Relaxed structures: GeSiN2O

The amount of Ga in GeSiN2O was varied, by putting it in place of one Si atom in cells of 30 and 20 atoms. In each cell the atoms and the lattice relaxed.

Ga substituting for Si in GeSiN2O (Cm), 16.7% Ga, spin-polarized, relaxed in PBE (VASP):
30
Lattice="-2.8969 4.6215 5.0718 -2.9099 -4.6512 5.0913 5.6925 -0.0028 5.0959" pbc="T T T"
O 1.075 -0.159 1.701
Ge -0.869 -1.662 3.649
Ge -0.879 1.665 3.699
O -1.471 -0.004 3.911
O 4.242 0.017 3.915
N -2.096 -2.789 4.386
N 0.736 -1.908 4.539
N 0.745 1.935 4.542
N -2.132 2.708 4.555
Ga -1.984 -3.069 6.236
Si 0.866 -1.582 6.24
Si 0.842 1.607 6.238
Si -2.024 2.946 6.266
O 1.122 0.018 6.537
N -3.555 2.43 6.95
N -3.645 -2.465 7.041
N 2.171 -2.494 6.957
N -0.591 -2.055 7.047
N -0.704 2.006 6.965
N 2.136 2.524 6.987
Ge 1.948 -2.977 8.748
Ge -0.893 -1.653 8.803
Ge -0.912 1.638 8.781
Ge 1.951 2.981 8.79
O -1.5 -0.007 9.106
N 0.71 1.9 9.621
N 0.714 -1.94 9.666
Si 0.789 1.591 11.323
Si 0.755 -1.627 11.363
O 0.908 -0.015 11.658

Ga substituting for Si in GeSiN2O (Cm), 25% Ga, spin-polarized, relaxed in PBE (VASP):
20
Lattice="5.7338 0.004 0.0154 2.8372 4.6561 5.0981 2.8307 -4.693 5.1353" pbc="T T T"
O 1.112 -0.168 1.701
Ge 7.724 -3.01 3.716
Ge 4.865 -1.659 3.687
Ge 4.846 1.693 3.722
Ge 7.742 3.035 3.764
O 4.293 0.011 3.947
N 3.636 -2.782 4.434
N 6.468 -1.952 4.59
N 6.471 1.961 4.57
N 3.608 2.73 4.602
Ga 3.748 -3.134 6.274
Si 6.578 -1.592 6.294
Si 6.566 1.614 6.269
Si 3.709 2.971 6.306
O 6.811 0.011 6.545
N 5.009 2.007 6.982
N 7.893 2.488 7.005
N 7.825 -2.497 7.088
N 5.114 -2.072 7.103
O 9.966 -0.005 9.147
